Relaxed structures: Zr2Ti2C3N

In Zr2Ti2C3N, every Ti atom was replaced by V, Mo or Hf. Each began in the structure of Zr2Ti2C3N, and the atoms and the lattice relaxed within its symmetry.

Zr2Ti2C3N (R-3m), relaxed in rev-vdW-DF2 (VASP):
{"group": "R-3m", "cell": {"a": 3.181, "c": 31.124}, "sites": [["C", "3b", 0, 0, 0.5], ["C", "6c", 0, 0, 0.2567], ["N", "3a", 0, 0, 0], ["Ti", "6c", 0, 0, 0.3726], ["Zr", "6c", 0, 0, 0.1226]]}

Zr2Ti2C3N (R-3m), relaxed in SCAN+rVV10 (VASP):
{"group": "R-3m", "cell": {"a": 3.181, "c": 31.175}, "sites": [["C", "3b", 0, 0, 0.5], ["C", "6c", 0, 0, 0.2567], ["N", "3a", 0, 0, 0], ["Ti", "6c", 0, 0, 0.373], ["Zr", "6c", 0, 0, 0.1228]]}

Zr2V2C3N (R-3m), relaxed in r2SCAN (VASP):
{"group": "R-3m", "cell": {"a": 3.148, "c": 30.396}, "sites": [["C", "3b", 0, 0, 0.5], ["C", "6c", 0, 0, 0.2591], ["N", "3a", 0, 0, 0], ["V", "6c", 0, 0, 0.37], ["Zr", "6c", 0, 0, 0.1208]]}

Zr2V2C3N (R-3m), relaxed in SCAN+rVV10 (VASP):
{"group": "R-3m", "cell": {"a": 3.136, "c": 30.322}, "sites": [["C", "3b", 0, 0, 0.5], ["C", "6c", 0, 0, 0.2593], ["N", "3a", 0, 0, 0], ["V", "6c", 0, 0, 0.3701], ["Zr", "6c", 0, 0, 0.1208]]}

Zr2Mo2C3N (R-3m), unstable to distortion according to a learned potential, relaxed in r2SCAN (VASP) (doubtful: two programs disagree under PBEsol):
{"group": "R-3m", "cell": {"a": 3.195, "c": 31.374}, "sites": [["C", "3b", 0, 0, 0.5], ["C", "6c", 0, 0, 0.256], ["Mo", "6c", 0, 0, 0.3747], ["N", "3a", 0, 0, 0], ["Zr", "6c", 0, 0, 0.1225]]}

Zr2Mo2C3N (R-3m), unstable to distortion according to a learned potential, relaxed in SCAN+rVV10 (VASP):
{"group": "R-3m", "cell": {"a": 3.185, "c": 31.284}, "sites": [["C", "3b", 0, 0, 0.5], ["C", "6c", 0, 0, 0.256], ["Mo", "6c", 0, 0, 0.3746], ["N", "3a", 0, 0, 0], ["Zr", "6c", 0, 0, 0.1224]]}

Zr2Hf2C3N (R-3m), relaxed in rev-vdW-DF2 (VASP):
{"group": "R-3m", "cell": {"a": 3.282, "c": 32.122}, "sites": [["C", "3b", 0, 0, 0.5], ["C", "6c", 0, 0, 0.2529], ["Hf", "6c", 0, 0, 0.3756], ["N", "3a", 0, 0, 0], ["Zr", "6c", 0, 0, 0.125]]}

Zr2Hf2C3N (R-3m), relaxed in SCAN+rVV10 (VASP):
{"group": "R-3m", "cell": {"a": 3.275, "c": 32.08}, "sites": [["C", "3b", 0, 0, 0.5], ["C", "6c", 0, 0, 0.2535], ["Hf", "6c", 0, 0, 0.3757], ["N", "3a", 0, 0, 0], ["Zr", "6c", 0, 0, 0.125]]}

Zr2Hf2C3N (R-3m), held on the lattice of Zr2Ti2C3N, relaxed in r2SCAN (VASP):
{"group": "R-3m", "cell": {"a": 3.19, "c": 31.241}, "sites": [["C", "3b", 0, 0, 0.5], ["C", "6c", 0, 0, 0.253], ["Hf", "6c", 0, 0, 0.3753], ["N", "3a", 0, 0, 0], ["Zr", "6c", 0, 0, 0.1249]]}

Zr2Hf2C3N (R-3m), held on the lattice of Zr2Ti2C3N, relaxed in PBEsol (Quantum ESPRESSO):
{"group": "R-3m", "cell": {"a": 3.162, "c": 30.94}, "sites": [["C", "3b", 0, 0, 0.5], ["C", "6c", 0, 0, 0.2525], ["Hf", "6c", 0, 0, 0.3752], ["N", "3a", 0, 0, 0], ["Zr", "6c", 0, 0, 0.1249]]}

Zr2Hf2C3N (R-3m), held on the lattice of Zr2Ti2C3N, relaxed in SCAN+rVV10 (VASP):
{"group": "R-3m", "cell": {"a": 3.181, "c": 31.176}, "sites": [["C", "3b", 0, 0, 0.5], ["C", "6c", 0, 0, 0.2532], ["Hf", "6c", 0, 0, 0.3753], ["N", "3a", 0, 0, 0], ["Zr", "6c", 0, 0, 0.1248]]}
